Relaxed structures: Cs4WSeO6

One point defect at a time was put into Cs4WSeO6: Cs vacancy (site 1 of 4); Cs vacancy (site 4 of 4). The perfect cell has 36 atoms. Its lattice was held, and the atoms relaxed.

A neutral Cs vacancy (site 1 of 4) in Cs4WSeO6 (P3), 36-atom cell, relaxed in LDA (VASP) (doubtful):
{"group": "R3", "cell": {"a": 11.371, "c": 23.625}, "sites": [["Cs", "3a", 0, 0, 0.1591], ["Cs", "3a", 0, 0, 0.338], ["Cs", "3a", 0, 0, 0.4997], ["Cs", "3a", 0, 0, 0.6766], ["Cs", "3a", 0, 0, 0.8352], ["Cs", "9b", 0.0077, 0.3251, 0.0937], ["Cs", "9b", 0.0173, 0.6796, 0.5474], ["O", "9b", 0.0325, 0.1945, 0.5892], ["O", "9b", 0.0477, 0.2258, 0.9069], ["O", "9b", 0.0644, 0.2073, 0.2508], ["O", "9b", 0.1309, 0.6928, 0.7685], ["O", "9b", 0.1486, 0.682, 0.0908], ["O", "9b", 0.1612, 0.7109, 0.4266], ["Se", "9b", 0.0089, 0.6737, 0.3974], ["W", "9b", 0.0029, 0.3494, 0.9241]]}

A neutral Cs vacancy (site 4 of 4) in Cs4WSeO6 (P3), 36-atom cell, relaxed in LDA (VASP) (doubtful):
{"group": "R3", "cell": {"a": 11.371, "c": 23.625}, "sites": [["Cs", "3a", 0, 0, 0.0146], ["Cs", "3a", 0, 0, 0.3342], ["Cs", "3a", 0, 0, 0.5003], ["Cs", "3a", 0, 0, 0.6716], ["Cs", "3a", 0, 0, 0.8325], ["Cs", "9b", 0.0046, 0.3227, 0.0977], ["Cs", "9b", 0.0278, 0.6718, 0.8733], ["O", "9b", 0.0482, 0.201, 0.9212], ["O", "9b", 0.0532, 0.2297, 0.2602], ["O", "9b", 0.0782, 0.2209, 0.5858], ["O", "9b", 0.135, 0.6895, 0.7529], ["O", "9b", 0.148, 0.6827, 0.0908], ["O", "9b", 0.156, 0.7027, 0.4244], ["Se", "9b", 0.0017, 0.6546, 0.0581], ["W", "9b", 0.0191, 0.3375, 0.5956]]}
